Orthorhombic BaPtPdAl2 from first principles

The starting structure is a calculated one from the Open Quantum Materials Database.

Our DFT code relaxed the cell in r2SCAN, with our DFT code's soft PAW datasets, plane waves to 500 eV, Gaussian smearing of 0.1 eV. That geometry also served for the hybrid HSE06 (our DFT code). A copy was also relaxed with PBEsol (our DFT code) and the machine-learned potential MACE-MPA-0.

Computing times, on virtual CPUs of a shared AMD EPYC server
Method | k-points | One run
r2SCAN (our DFT code) | 7×7×3 | 68 s on 1 CPU
r2SCAN (GPAW) | 7×7×3 | not given
PBEsol (our DFT code) | 7×7×3 | 26 s on 1 CPU
v2-sregTM (VASP) | 7×7×3 | not given
r2SCAN+SOC (our DFT code) | 7×7×3 | 79 s on 2 CPUs
HSE06 (our DFT code) | 7×7×3 | 1.8 min on 4 CPUs
HISS (our DFT code) | 7×7×3 | 1.7 min on 4 CPUs
MACE-MPA-0 | n/a | under 1 s on 1 CPU
One run is the wall time to compute the 10-atom cell from scratch, at fixed geometry with those k-points, plus any analysis of its bands, orbitals and charges, which differs between methods.

To within 0.02 Å, the relaxed crystal has the higher symmetry P4/nmm. In a test of crystals so near a higher symmetry, about one in twenty had stopped over 1 meV per atom short of its minimum. HSE06 tends to make a metal's bands too wide and its moments too large, so a GGA is often nearer to measurement. The density of states is a broadened average over interpolated bands, and can be 20% or more from the value at the Fermi level itself.

The crystal is orthorhombic (Cmme). Its primitive cell in fractional coordinates:
a, b, c = 4.506, 4.506, 10.393 Å; α, β, γ = 90°, 90°, 90.02°
Al 0 0 0.5
Al 0.5 0.5 0.5
Al 0.5 0 0.8847
Al 0 0.5 0.1153
Pd 0 0 0
Pd 0.5 0.5 0
Ba 0.5 0 0.2447
Ba 0 0.5 0.7553
Pt 0.5 0 0.6249
Pt 0 0.5 0.3751

At 0 K, PBEsol finds no imaginary vibration at the zone centre.

Property | r2SCAN | HSE06 | PBEsol | MACE-MPA-0
Formation energy (eV/atom) | −0.855 | n/a | −0.798 | −0.814
Volume per atom (Å³) | 21.11 | n/a | 20.51 | 21.61
Bulk modulus (GPa) | n/a | n/a | 88 | 71
Density of states at E_F (states/eV per atom) | 0.60 | 0.53 | 0.63 | n/a
Shear modulus (GPa) | n/a | n/a | 21 | 28
Debye temperature from elasticity (K) | n/a | n/a | 199 | 228
Highest phonon at Γ (cm⁻¹) | n/a | n/a | 281 | 258

It has no band gap in r2SCAN. It has none in HSE06 or HISS either.